TbCo6Al6 (Immm)

The starting structure is that of ErFe6Al6 (Immm), with Er replaced by Tb, and Fe replaced by Co.

VASP relaxed the atoms and the lattice in PBE, with PBE PAW potentials (Al, Co, Tb_3), a 520 eV cutoff, Gaussian smearing of 0.1 eV and 5×3×3 k-points along the computed cell's own vectors. The spins are collinear and spin–orbit coupling is left out, so no moment has an orbital part. An atom's moment is the part within a sphere round it, so the atoms' moments needn't add up to the cell's. In a test, such moments on V to Ni lay typically 0.2 to 0.4 μB from measured ordered moments. In a test, a search of spin orders like the one below ended with antiparallel spins for three in four known antiferromagnets, and with parallel ones for seven in eight ferromagnets.

Computing times, on virtual CPUs of a shared Intel Xeon server
Method | k-points | Work | Runs | Total CPU time
PBE (VASP) | 5×3×3 | 1 cell of 26 atoms, relaxed | 10 | 4.6 h
A total includes any relaxation, mostly from another method's geometry, and further runs for band edges, spin states, other properties or references, whose cells and meshes can differ.

The 4f electrons of Tb are frozen in the core, as in Tb³⁺, so no computed moment includes theirs. By Hund's rules the free ion has 9 μB, from spin and orbit together, and a crystal's field can lower that. The PBE formation energy is against the pure elements, each relaxed by the same method, and has no fitted corrections. In a test on known compounds, such values lay typically 0.05 eV per atom from measured enthalpies, and over 0.18 in one case of ten. It doesn't show whether the crystal is stable against other compounds.

Net spin moment of the 26-atom cell, without the 4f electrons of Tb: PBE gives 0.00 μB
Formation energy: PBE gives −0.430 eV/atom
Volume: PBE gives 13.61 Å³ per atom

In PBE the state given has antiparallel spins that cancel, and no gap or one of under 0.1 eV. Its spins started with sizes of 2.5 μB on Co. The cell was doubled to hold this order. The crystal was first relaxed from a start with parallel spins, and two other patterns of signs were then tried at that geometry. The lower lay 2 meV per atom of Co below the first state, so it was relaxed in its turn and is the one given. The first had parallel spins, with a net moment of 7.08 μB for this cell. So small a difference leaves the true order open. The relaxation kept the symmetry of the atoms and their starting spins. Any distortions of under 0.02 Å were then averaged out.

The crystal is orthorhombic (Immm). Its 26-atom cell in fractional coordinates:
a, b, c = 4.976, 8.317, 8.551 Å; α, β, γ = 90°, 90°, 90°
Al 0 0 0.6534
Al 0 0 0.3466
Al 0 0.341 0
Al 0 0.659 0
Al 0 0.5 0.6963
Al 0.5 0 0.8037
Al 0.5 0.5 0.1534
Al 0.5 0.5 0.8466
Al 0.5 0.841 0.5
Al 0.5 0.159 0.5
Al 0.5 0 0.1963
Al 0 0.5 0.3037
Co 0.75 0.75 0.75
Co 0.25 0.75 0.75
Co 0.25 0.75 0.25
Co 0.25 0.25 0.75
Co 0.5 0.7629 0
Co 0 0.7371 0.5
Co 0.25 0.25 0.25
Co 0.75 0.25 0.25
Co 0.75 0.25 0.75
Co 0.75 0.75 0.25
Co 0 0.2629 0.5
Co 0.5 0.2371 0
Tb 0 0 0
Tb 0.5 0.5 0.5

Spin moments in μB, without the 4f electrons of Tb, in the same order of atoms:
PBE: 0.00 0.00 0.01 −0.01 0.00 0.00 0.00 0.00 −0.01 0.01 0.00 0.00 0.65 0.65 0.65 −0.65 0.93 0.93 −0.65 −0.65 −0.65 0.65 −0.93 −0.93 0.00 0.00